Trigonal AlPSiS from first principles

The starting structure is a calculated one from the Alexandria database (agm005211673).

How was it computed?
The geometry is from HSE06+D3 (VASP, 500 eV cutoff) under symmetry constraints. Single-point runs followed with LDA+SOC (GPAW). Values from r2SCAN+D3(BJ) (VASP) follow a separate relaxation.

Computing times, on virtual CPUs of a shared Intel Xeon server
Method | k-points | One run
HSE06+D3 (VASP) | 4×4×2 | not given
r2SCAN+D3(BJ) (VASP) | 9×9×4 | not given
LDA+SOC (GPAW) | 9×9×4 | 40 s on 2 CPUs
rSCAN (GPAW) | 9×9×4 | 56 s on 2 CPUs
DD-RSH-CAM (VASP) | 5×5×2 | not given
RPA@r2SCAN (VASP) | n/a | not given
One run is the wall time to compute the 4-atom cell from scratch, at fixed geometry with those k-points, plus any analysis of its bands, orbitals and charges, which differs between methods. One run of DD-RSH-CAM (VASP) leaves out the run for its permittivity. Semilocal runs correct the energies, forces and stresses of HSE06+D3 (VASP) for a coarse k-mesh, and a single run's time leaves them out. The RPA's time for a cell covers about twenty starts of its program, on the primitive cell and several k-meshes, which count as one run.

The formation energy's elemental references include orthorhombic P and the S8 molecule. HSE06+D3 (VASP): In tests on layered crystals, this functional mostly had a layer's own lattice within 1%, but put the layers 2 to 3% too far apart. The HSE06+D3 k-mesh is coarse, which can put its gap about 0.1 eV off.

Where are the atoms?
The crystal is trigonal (P3m1). Its primitive cell in POSCAR format:
AlPSiS
1.0
3.5382 0 0
-1.7691 3.0641 0
0 0 7.9434
Al Si P S
1 1 1 1
Direct
0 0 0.9849
0 0 0.2918
0.3333 0.6667 0.417
0.6667 0.3333 0.8556

What does the calculation predict?
Band gap (eV): HSE06+D3 gives 1.87, r2SCAN+D3(BJ) gives 1.24, LDA+SOC gives 1.06
Formation energy (eV/atom): r2SCAN+D3(BJ) gives −0.617
Volume per atom (Å³): HSE06+D3 gives 21.53, r2SCAN+D3(BJ) gives 21.13
Bulk modulus (GPa): HSE06+D3 gives 33, r2SCAN+D3(BJ) gives 38
Harmonic-mean electron mass (m_e): r2SCAN+D3(BJ) gives 0.520, LDA+SOC gives 0.559

In HSE06+D3 the gap is indirect; the valence edge is mainly P p and S p. The machine-learned potential PET-OMAD-S+D3(BJ) disagrees on the volume per atom, giving 19.45 Å³.

What is known of its stability?
At 0 K, rev-vdW-DF2 in the program VASP finds no imaginary vibration at the zone centre. The RPA's numerical error is about 5 meV per atom in a crystal with a clear gap and 15 in one without, or at times three times that, so it doesn't resolve smaller differences. In RPA@r2SCAN (VASP), at the HSE06+D3 geometry, this crystal's formation energy from the elements is −0.686 eV/atom.